Relaxed structures: LiHg2BSe4

Biaxial strain was applied to LiHg2BSe4 in the (001) plane. Positive strain is tensile. The atoms and the rest of the lattice relaxed, so that the only stress is the imposed one.

LiHg2BSe4 (I-4), relaxed in WC (GPAW):
{"group": "I-4", "cell": {"a": 5.684, "c": 11.265}, "sites": [["B", "2c", 0, 0.5, 0.25], ["Hg", "2b", 0, 0, 0.5], ["Hg", "2d", 0, 0.5, 0.75], ["Li", "2a", 0, 0, 0], ["Se", "8g", 0.1893, 0.2826, 0.1382]]}

LiHg2BSe4 (I-4), relaxed in PBE0 (our DFT code):
{"group": "I-4", "cell": {"a": 5.702, "c": 11.28}, "sites": [["B", "2c", 0, 0.5, 0.25], ["Hg", "2b", 0, 0, 0.5], ["Hg", "2d", 0, 0.5, 0.75], ["Li", "2a", 0, 0, 0], ["Se", "8g", 0.1904, 0.2832, 0.1384]]}

LiHg2BSe4 (I-4), relaxed in optB88-vdW (CP2K):
{"group": "I-4", "cell": {"a": 5.83, "c": 11.269}, "sites": [["B", "2c", 0, 0.5, 0.25], ["Hg", "2b", 0, 0, 0.5], ["Hg", "2d", 0, 0.5, 0.75], ["Li", "2a", 0, 0, 0], ["Se", "8g", 0.1844, 0.2816, 0.137]]}

LiHg2BSe4 (I-4), -3% biaxial strain in the (001) plane, relaxed in r2SCAN (our DFT code):
{"group": "I-4", "cell": {"a": 5.558, "c": 11.651}, "sites": [["B", "2c", 0, 0.5, 0.25], ["Hg", "2b", 0, 0, 0.5], ["Hg", "2d", 0, 0.5, 0.75], ["Li", "2a", 0, 0, 0], ["Se", "8g", 0.1888, 0.2798, 0.1389]]}

LiHg2BSe4 (I-4), -3% biaxial strain in the (001) plane, relaxed in PBEsol (our DFT code):
{"group": "I-4", "cell": {"a": 5.497, "c": 11.638}, "sites": [["B", "2c", 0, 0.5, 0.25], ["Hg", "2b", 0, 0, 0.5], ["Hg", "2d", 0, 0.5, 0.75], ["Li", "2a", 0, 0, 0], ["Se", "8g", 0.1888, 0.2789, 0.1387]]}

LiHg2BSe4 (I-4), -3% biaxial strain in the (001) plane, relaxed in WC (GPAW):
{"group": "I-4", "cell": {"a": 5.514, "c": 11.679}, "sites": [["B", "2c", 0, 0.5, 0.25], ["Hg", "2b", 0, 0, 0.5], ["Hg", "2d", 0, 0.5, 0.75], ["Li", "2a", 0, 0, 0], ["Se", "8g", 0.1885, 0.2795, 0.139]]}

LiHg2BSe4 (I-4), -3% biaxial strain in the (001) plane, relaxed in PBE0 (our DFT code):
{"group": "I-4", "cell": {"a": 5.53, "c": 11.662}, "sites": [["B", "2c", 0, 0.5, 0.25], ["Hg", "2b", 0, 0, 0.5], ["Hg", "2d", 0, 0.5, 0.75], ["Li", "2a", 0, 0, 0], ["Se", "8g", 0.1898, 0.2802, 0.1391]]}

LiHg2BSe4 (I-4), -3% biaxial strain in the (001) plane, relaxed in HSE06 (our DFT code):
{"group": "I-4", "cell": {"a": 5.534, "c": 11.668}, "sites": [["B", "2c", 0, 0.5, 0.25], ["Hg", "2b", 0, 0, 0.5], ["Hg", "2d", 0, 0.5, 0.75], ["Li", "2a", 0, 0, 0], ["Se", "8g", 0.1897, 0.2803, 0.1392]]}

LiHg2BSe4 (I-4), -3% biaxial strain in the (001) plane, relaxed in optB88-vdW (CP2K):
{"group": "I-4", "cell": {"a": 5.655, "c": 11.697}, "sites": [["B", "2c", 0, 0.5, 0.25], ["Hg", "2b", 0, 0, 0.5], ["Hg", "2d", 0, 0.5, 0.75], ["Li", "2a", 0, 0, 0], ["Se", "8g", 0.1841, 0.2783, 0.1381]]}

LiHg2BSe4 (I-4), -1.5% biaxial strain in the (001) plane, relaxed in r2SCAN (our DFT code):
{"group": "I-4", "cell": {"a": 5.644, "c": 11.452}, "sites": [["B", "2c", 0, 0.5, 0.25], ["Hg", "2b", 0, 0, 0.5], ["Hg", "2d", 0, 0.5, 0.75], ["Li", "2a", 0, 0, 0], ["Se", "8g", 0.1891, 0.2814, 0.1385]]}

LiHg2BSe4 (I-4), -1.5% biaxial strain in the (001) plane, relaxed in PBEsol (our DFT code):
{"group": "I-4", "cell": {"a": 5.582, "c": 11.438}, "sites": [["B", "2c", 0, 0.5, 0.25], ["Hg", "2b", 0, 0, 0.5], ["Hg", "2d", 0, 0.5, 0.75], ["Li", "2a", 0, 0, 0], ["Se", "8g", 0.1892, 0.2804, 0.1383]]}

LiHg2BSe4 (I-4), -1.5% biaxial strain in the (001) plane, relaxed in WC (GPAW):
{"group": "I-4", "cell": {"a": 5.599, "c": 11.475}, "sites": [["B", "2c", 0, 0.5, 0.25], ["Hg", "2b", 0, 0, 0.5], ["Hg", "2d", 0, 0.5, 0.75], ["Li", "2a", 0, 0, 0], ["Se", "8g", 0.1889, 0.281, 0.1386]]}

LiHg2BSe4 (I-4), -1.5% biaxial strain in the (001) plane, relaxed in PBE0 (our DFT code):
{"group": "I-4", "cell": {"a": 5.616, "c": 11.474}, "sites": [["B", "2c", 0, 0.5, 0.25], ["Hg", "2b", 0, 0, 0.5], ["Hg", "2d", 0, 0.5, 0.75], ["Li", "2a", 0, 0, 0], ["Se", "8g", 0.1901, 0.2816, 0.1388]]}

LiHg2BSe4 (I-4), -1.5% biaxial strain in the (001) plane, relaxed in HSE06 (our DFT code):
{"group": "I-4", "cell": {"a": 5.62, "c": 11.48}, "sites": [["B", "2c", 0, 0.5, 0.25], ["Hg", "2b", 0, 0, 0.5], ["Hg", "2d", 0, 0.5, 0.75], ["Li", "2a", 0, 0, 0], ["Se", "8g", 0.1901, 0.2818, 0.1388]]}

LiHg2BSe4 (I-4), -1.5% biaxial strain in the (001) plane, relaxed in optB88-vdW (CP2K):
{"group": "I-4", "cell": {"a": 5.742, "c": 11.486}, "sites": [["B", "2c", 0, 0.5, 0.25], ["Hg", "2b", 0, 0, 0.5], ["Hg", "2d", 0, 0.5, 0.75], ["Li", "2a", 0, 0, 0], ["Se", "8g", 0.1843, 0.2799, 0.1376]]}

LiHg2BSe4 (I-4), +1.5% biaxial strain in the (001) plane, relaxed in r2SCAN (our DFT code):
{"group": "I-4", "cell": {"a": 5.816, "c": 11.038}, "sites": [["B", "2c", 0, 0.5, 0.25], ["Hg", "2b", 0, 0, 0.5], ["Hg", "2d", 0, 0.5, 0.75], ["Li", "2a", 0, 0, 0], ["Se", "8g", 0.1894, 0.2846, 0.1375]]}

LiHg2BSe4 (I-4), +1.5% biaxial strain in the (001) plane, relaxed in PBEsol (our DFT code):
{"group": "I-4", "cell": {"a": 5.752, "c": 11.02}, "sites": [["B", "2c", 0, 0.5, 0.25], ["Hg", "2b", 0, 0, 0.5], ["Hg", "2d", 0, 0.5, 0.75], ["Li", "2a", 0, 0, 0], ["Se", "8g", 0.19, 0.2837, 0.1374]]}

LiHg2BSe4 (I-4), +1.5% biaxial strain in the (001) plane, relaxed in WC (GPAW):
{"group": "I-4", "cell": {"a": 5.769, "c": 11.049}, "sites": [["B", "2c", 0, 0.5, 0.25], ["Hg", "2b", 0, 0, 0.5], ["Hg", "2d", 0, 0.5, 0.75], ["Li", "2a", 0, 0, 0], ["Se", "8g", 0.1896, 0.2842, 0.1377]]}

LiHg2BSe4 (I-4), +1.5% biaxial strain in the (001) plane, relaxed in PBE0 (our DFT code):
{"group": "I-4", "cell": {"a": 5.787, "c": 11.082}, "sites": [["B", "2c", 0, 0.5, 0.25], ["Hg", "2b", 0, 0, 0.5], ["Hg", "2d", 0, 0.5, 0.75], ["Li", "2a", 0, 0, 0], ["Se", "8g", 0.1907, 0.2848, 0.138]]}

LiHg2BSe4 (I-4), +1.5% biaxial strain in the (001) plane, relaxed in HSE06 (our DFT code):
{"group": "I-4", "cell": {"a": 5.791, "c": 11.089}, "sites": [["B", "2c", 0, 0.5, 0.25], ["Hg", "2b", 0, 0, 0.5], ["Hg", "2d", 0, 0.5, 0.75], ["Li", "2a", 0, 0, 0], ["Se", "8g", 0.1906, 0.285, 0.138]]}

LiHg2BSe4 (I-4), +1.5% biaxial strain in the (001) plane, relaxed in optB88-vdW (CP2K):
{"group": "I-4", "cell": {"a": 5.917, "c": 11.047}, "sites": [["B", "2c", 0, 0.5, 0.25], ["Hg", "2b", 0, 0, 0.5], ["Hg", "2d", 0, 0.5, 0.75], ["Li", "2a", 0, 0, 0], ["Se", "8g", 0.1845, 0.2833, 0.1364]]}

LiHg2BSe4 (I-4), +3% biaxial strain in the (001) plane, relaxed in r2SCAN (our DFT code):
{"group": "I-4", "cell": {"a": 5.902, "c": 10.821}, "sites": [["B", "2c", 0, 0.5, 0.25], ["Hg", "2b", 0, 0, 0.5], ["Hg", "2d", 0, 0.5, 0.75], ["Li", "2a", 0, 0, 0], ["Se", "8g", 0.1895, 0.2863, 0.1369]]}

LiHg2BSe4 (I-4), +3% biaxial strain in the (001) plane, relaxed in PBEsol (our DFT code):
{"group": "I-4", "cell": {"a": 5.837, "c": 10.801}, "sites": [["B", "2c", 0, 0.5, 0.25], ["Hg", "2b", 0, 0, 0.5], ["Hg", "2d", 0, 0.5, 0.75], ["Li", "2a", 0, 0, 0], ["Se", "8g", 0.1902, 0.2853, 0.1368]]}

LiHg2BSe4 (I-4), +3% biaxial strain in the (001) plane, relaxed in WC (GPAW):
{"group": "I-4", "cell": {"a": 5.855, "c": 10.825}, "sites": [["B", "2c", 0, 0.5, 0.25], ["Hg", "2b", 0, 0, 0.5], ["Hg", "2d", 0, 0.5, 0.75], ["Li", "2a", 0, 0, 0], ["Se", "8g", 0.1898, 0.2858, 0.1371]]}

LiHg2BSe4 (I-4), +3% biaxial strain in the (001) plane, relaxed in PBE0 (our DFT code):
{"group": "I-4", "cell": {"a": 5.873, "c": 10.878}, "sites": [["B", "2c", 0, 0.5, 0.25], ["Hg", "2b", 0, 0, 0.5], ["Hg", "2d", 0, 0.5, 0.75], ["Li", "2a", 0, 0, 0], ["Se", "8g", 0.1909, 0.2864, 0.1375]]}

LiHg2BSe4 (I-4), +3% biaxial strain in the (001) plane, relaxed in HSE06 (our DFT code):
{"group": "I-4", "cell": {"a": 5.876, "c": 10.886}, "sites": [["B", "2c", 0, 0.5, 0.25], ["Hg", "2b", 0, 0, 0.5], ["Hg", "2d", 0, 0.5, 0.75], ["Li", "2a", 0, 0, 0], ["Se", "8g", 0.1908, 0.2866, 0.1375]]}

LiHg2BSe4 (I-4), +3% biaxial strain in the (001) plane, relaxed in optB88-vdW (CP2K):
{"group": "I-4", "cell": {"a": 6.005, "c": 10.816}, "sites": [["B", "2c", 0, 0.5, 0.25], ["Hg", "2b", 0, 0, 0.5], ["Hg", "2d", 0, 0.5, 0.75], ["Li", "2a", 0, 0, 0], ["Se", "8g", 0.1846, 0.285, 0.1356]]}

LiHg2BSe4 (I-4), +3% biaxial strain in the (001) plane, other dimensions held, relaxed in r2SCAN (our DFT code):
{"group": "I-4", "cell": {"a": 5.902, "c": 11.248}, "sites": [["B", "2c", 0, 0.5, 0.25], ["Hg", "2b", 0, 0, 0.5], ["Hg", "2d", 0, 0.5, 0.75], ["Li", "2a", 0, 0, 0], ["Se", "8g", 0.1913, 0.2882, 0.1389]]}

LiHg2BSe4 (I-4), +3% biaxial strain in the (001) plane, other dimensions held, relaxed in PBEsol (our DFT code):
{"group": "I-4", "cell": {"a": 5.837, "c": 11.232}, "sites": [["B", "2c", 0, 0.5, 0.25], ["Hg", "2b", 0, 0, 0.5], ["Hg", "2d", 0, 0.5, 0.75], ["Li", "2a", 0, 0, 0], ["Se", "8g", 0.1922, 0.2874, 0.1389]]}

LiHg2BSe4 (I-4), +3% biaxial strain in the (001) plane, other dimensions held, relaxed in WC (GPAW):
{"group": "I-4", "cell": {"a": 5.855, "c": 11.265}, "sites": [["B", "2c", 0, 0.5, 0.25], ["Hg", "2b", 0, 0, 0.5], ["Hg", "2d", 0, 0.5, 0.75], ["Li", "2a", 0, 0, 0], ["Se", "8g", 0.1918, 0.2879, 0.1391]]}

LiHg2BSe4 (I-4), +3% biaxial strain in the (001) plane, other dimensions held, relaxed in PBE0 (our DFT code):
{"group": "I-4", "cell": {"a": 5.873, "c": 11.28}, "sites": [["B", "2c", 0, 0.5, 0.25], ["Hg", "2b", 0, 0, 0.5], ["Hg", "2d", 0, 0.5, 0.75], ["Li", "2a", 0, 0, 0], ["Se", "8g", 0.1928, 0.2883, 0.1393]]}

LiHg2BSe4 (I-4), +3% biaxial strain in the (001) plane, other dimensions held, relaxed in HSE06 (our DFT code):
{"group": "I-4", "cell": {"a": 5.876, "c": 11.287}, "sites": [["B", "2c", 0, 0.5, 0.25], ["Hg", "2b", 0, 0, 0.5], ["Hg", "2d", 0, 0.5, 0.75], ["Li", "2a", 0, 0, 0], ["Se", "8g", 0.1926, 0.2885, 0.1394]]}

LiHg2BSe4 (I-4), +3% biaxial strain in the (001) plane, other dimensions held, relaxed in optB88-vdW (CP2K):
{"group": "I-4", "cell": {"a": 6.005, "c": 11.271}, "sites": [["B", "2c", 0, 0.5, 0.25], ["Hg", "2b", 0, 0, 0.5], ["Hg", "2d", 0, 0.5, 0.75], ["Li", "2a", 0, 0, 0], ["Se", "8g", 0.1862, 0.2867, 0.1377]]}
